Relaxed structures: PbTiO3

In PbTiO3, every Ti atom was replaced by Zr or Sn. Each began in the structure of PbTiO3, and the atoms and the lattice relaxed within its symmetry.

PbSnO3 (P4mm), held on the lattice of PbTiO3, relaxed in PBEsol (GPAW) (doubtful):
{"group": "P4mm", "cell": {"a": 3.87, "c": 4.231}, "sites": [["O", "1b", 0.5, 0.5, 0.0427], ["O", "2c", 0, 0.5, 0.4822], ["Pb", "1a", 0, 0, 0.1067], ["Sn", "1b", 0.5, 0.5, 0.5763]]}
